Relaxed structures: Sc2O2S

In Sc2O2S, one Sc atom in 12 was replaced by Ti, Sn or Hf. All runs used one cell of 30 atoms, in which the atoms and the lattice relaxed.

Ti substituting for Sc in Sc2O2S (P63/mmc), 1 in 12, spin-polarized, relaxed in PBEsol (VASP):
{"group": "P31m", "cell": {"a": 6.064, "c": 12.408}, "sites": [["O", "1a", 0, 0, 0.563], ["O", "1a", 0, 0, 0.9349], ["O", "2b", "1/3", "2/3", 0.5642], ["O", "2b", "1/3", "2/3", 0.9346], ["O", "3c", 0, 0.3256, 0.4324], ["O", "3c", 0, 0.3346, 0.0668], ["S", "3c", 0, 0.6671, 0.7492], ["S", "3c", 0, 0.6723, 0.2528], ["Sc", "1a", 0, 0, 0.1079], ["Sc", "2b", "1/3", "2/3", 0.1083], ["Sc", "2b", "1/3", "2/3", 0.3932], ["Sc", "3c", 0, 0.3327, 0.6056], ["Sc", "3c", 0, 0.3336, 0.8929], ["Ti", "1a", 0, 0, 0.3943]]}

Sn substituting for Sc in Sc2O2S (P63/mmc), 1 in 12, spin-polarized, relaxed in PBEsol (VASP):
{"group": "P31m", "cell": {"a": 6.117, "c": 12.505}, "sites": [["O", "1a", 0, 0, 0.5666], ["O", "1a", 0, 0, 0.934], ["O", "2b", "1/3", "2/3", 0.5691], ["O", "2b", "1/3", "2/3", 0.9341], ["O", "3c", 0, 0.6545, 0.4371], ["O", "3c", 0, 0.668, 0.0642], ["S", "3c", 0, 0.3327, 0.7513], ["S", "3c", 0, 0.3435, 0.2473], ["Sc", "1a", 0, 0, 0.104], ["Sc", "2b", "1/3", "2/3", 0.1048], ["Sc", "2b", "1/3", "2/3", 0.3958], ["Sc", "3c", 0, 0.6658, 0.609], ["Sc", "3c", 0, 0.6666, 0.8928], ["Sn", "1a", 0, 0, 0.3828]]}

Hf substituting for Sc in Sc2O2S (P63/mmc), 1 in 12, spin-polarized, relaxed in PBEsol (VASP):
{"group": "P31m", "cell": {"a": 6.098, "c": 12.438}, "sites": [["Hf", "1a", 0, 0, 0.6063], ["O", "1a", 0, 0, 0.0661], ["O", "1a", 0, 0, 0.4364], ["O", "2b", "1/3", "2/3", 0.0661], ["O", "2b", "1/3", "2/3", 0.4353], ["O", "3c", 0, 0.3274, 0.5671], ["O", "3c", 0, 0.334, 0.9331], ["S", "3c", 0, 0.6672, 0.2506], ["S", "3c", 0, 0.6684, 0.7479], ["Sc", "1a", 0, 0, 0.8957], ["Sc", "2b", "1/3", "2/3", 0.6062], ["Sc", "2b", "1/3", "2/3", 0.895], ["Sc", "3c", 0, 0.3336, 0.1062], ["Sc", "3c", 0, 0.3357, 0.3918]]}
